Computed properties of Sn2GaNbO6 (P4/mmm)

Sn2GaNbO6 was derived from Pb2GaNbO6 (P4/mmm; itself made from PbTiO3 by substitution) by replacing Pb by Sn.

How was it computed?
PBE: plane-wave DFT (VASP), gave the structure
HSE06@PBE: hybrid DFT (GPAW), at the PBE geometry
SevenNet-l3i5: machine-learned potential, relaxed for itself
mBJ: DFT with a model potential (VASP), at the PBE geometry

Computing times, on virtual CPUs of a shared server
Method | k-points | One run
PBE (VASP) | 8×8×4 | not given
mBJ (VASP) | 8×8×4 | not given
HSE06@PBE (GPAW) | 5×5×2 | 4.3 min on 4 CPUs
SevenNet-l3i5 | n/a | 1 s on 1 CPU
One run is the wall time to compute the 10-atom cell from scratch, at fixed geometry with those k-points, plus any analysis of its bands, orbitals and charges, which differs between methods.

A machine-learned potential finds that this structure, once disturbed, distorts and gains at least 99 meV per atom.

What does the calculation predict?
Property | Method and value
Band gap (eV) | PBE gives 0.93, HSE06@PBE gives 2.35, mBJ gives 1.28
Formation energy (eV/atom) | PBE gives −1.767, SevenNet-l3i5 gives −1.707
Volume per atom (Å³) | PBE gives 12.77, SevenNet-l3i5 gives 12.94
Harmonic-mean hole mass (m_e) | PBE gives 0.38

In PBE the gap is direct; the valence edge is mainly O p and Sn s; the conduction edge is mainly Nb d.

What is known of its stability?
At 0 K, SevenNet-l3i5 finds it unstable, with imaginary vibration at the zone centre (down to 197i cm⁻¹).

Where are the atoms?
The crystal is tetragonal (P4/mmm). Its primitive cell in POSCAR format:
Sn2GaNbO6
1.0
3.9953 0 0
0 3.9953 0
0 0 8.0005
O Ga Nb Sn
6 1 1 2
Direct
0 0.5 0
0.5 0 0
0.5 0.5 0.7484
0 0.5 0.5
0.5 0 0.5
0.5 0.5 0.2516
0.5 0.5 0
0.5 0.5 0.5
0 0 0.7863
0 0 0.2137

Nb has 6 O at 1.99 to 2.00 Å; Ga has 6 O at 2.00 to 2.01 Å.